Relaxed structures: MoSn2

Films of MoSn2 with (0001) faces were cut to different thicknesses. Each has the bulk's composition, and bare surfaces. The in-plane lattice was held at the bulk's, and all atoms relaxed.

The (0001) surface of MoSn2 (P6222), 4.9 Å film, relaxed in PBEsol (GPAW):
6
Lattice="5.1738 0 0 -2.5869 4.4806 0 0 0 15.4672" pbc="T T F"
Sn -0.03 1.476 6.295
Sn 2.617 3.004 6.295
Mo 2.587 0 6.876
Mo 1.293 2.24 8.592
Sn 3.91 0.764 9.173
Sn -1.323 3.717 9.173

The (0001) surface of MoSn2 (P6222), 7.4 Å film, relaxed in PBEsol (GPAW):
9
Lattice="5.1738 0 0 -2.5869 4.4806 0 0 0 17.9344" pbc="T T F"
Sn 0.046 1.54 6.379
Sn 2.541 2.941 6.379
Mo 2.587 0 6.746
Sn 3.908 0.731 8.967
Mo 1.293 2.24 8.967
Sn -1.321 3.75 8.967
Mo -1.293 2.24 11.188
Sn 1.311 0.81 11.555
Sn 1.276 3.671 11.555

The (0001) surface of MoSn2 (P6222), 9.9 Å film, relaxed in PBEsol (GPAW):
12
Lattice="5.1738 0 0 -2.5869 4.4806 0 0 0 20.4016" pbc="T T F"
Sn 0.057 1.535 6.378
Sn 2.53 2.946 6.378
Mo 2.587 0 6.777
Sn 3.909 0.776 8.966
Mo 1.293 2.24 9.011
Sn -1.322 3.705 8.966
Sn 1.265 0.776 11.435
Mo -1.293 2.24 11.39
Sn 1.322 3.705 11.435
Mo 2.587 0 13.625
Sn -0.057 1.535 14.024
Sn 2.644 2.946 14.024

The (0001) surface of MoSn2 (P6222), 12.3 Å film, relaxed in PBEsol (GPAW):
15
Lattice="5.1738 0 0 -2.5869 4.4806 0 0 0 22.8688" pbc="T T F"
Sn 0.058 1.533 6.367
Sn 2.529 2.948 6.367
Mo 2.587 0 6.787
Sn 3.925 0.785 8.96
Mo 1.293 2.24 9.026
Sn -1.338 3.696 8.96
Sn 1.313 0.758 11.434
Mo -1.293 2.24 11.434
Sn 1.274 3.722 11.434
Mo 2.587 0 13.843
Sn -0.055 1.474 13.909
Sn 2.642 3.007 13.909
Mo 1.293 2.24 16.082
Sn 3.817 0.716 16.501
Sn -1.23 3.765 16.501
